SrMgVO4 (I4mm)

SrMgVO4 was derived from SrCaVO4 (I4mm; itself made from Sr2VO4 by substitution) by replacing Ca by Mg.

The DFT code relaxed the cell in PBE, with the DFT code's soft PAW datasets, plane waves to 420 eV, Gaussian smearing of 0.1 eV. A copy was also relaxed with the machine-learned potential PET-OMat-S.

Computing times, on virtual CPUs of a shared Intel Xeon (Granite Rapids) server
Method | k-points | One run
PBE | 11×11×11 | 2.1 min on 2 CPUs
r2SCAN | 11×11×11 | 3.9 min on 2 CPUs
PET-OMat-S | n/a | under 1 s on 1 CPU
One run is the wall time to compute the 7-atom cell from scratch, at fixed geometry with those k-points, plus any analysis of its bands, orbitals and charges, which differs between methods.

A machine-learned potential finds that this structure, once disturbed, distorts and gains at least 104 meV per atom. The density of states is a broadened average over interpolated bands, and can be 20% or more from the value at the Fermi level itself. PBE often misses the gap of magnetic compounds like this one. Bulk SrMgVO4 was computed with parallel spins. At its relaxed geometry under PBE, the lower of two antiparallel starts ends within 15 meV per magnetic atom, so the true order is left open.

data_SrMgVO4
_symmetry_space_group_name_H-M 'I4mm'
_symmetry_Int_Tables_number 107
_cell_length_a 3.752
_cell_length_b 3.752
_cell_length_c 12.129
_cell_angle_alpha 90
_cell_angle_beta 90
_cell_angle_gamma 90
loop_
_atom_site_label
_atom_site_fract_x
_atom_site_fract_y
_atom_site_fract_z
O1 0 0 0.1595
O2 0 0 0.8196
O3 0 0.5 0.0044
Mg1 0 0 0.6539
V1 0 0 0.0072
Sr1 0 0 0.3511

At 0 K, PET-OMat-S finds it unstable, with imaginary vibration at the zone centre (down to 175i cm⁻¹).

Method | Formation energy (eV/atom) | Spin moment per atom (μB) | Volume per atom (Å³) | Density of states at E_F (states/eV per atom)
PBE | −2.442 | 0.12 | 12.20 | 0.33
PET-OMat-S | n/a | n/a | 12.60 | n/a

It has no band gap in PBE, and the states at the Fermi level are mainly V d.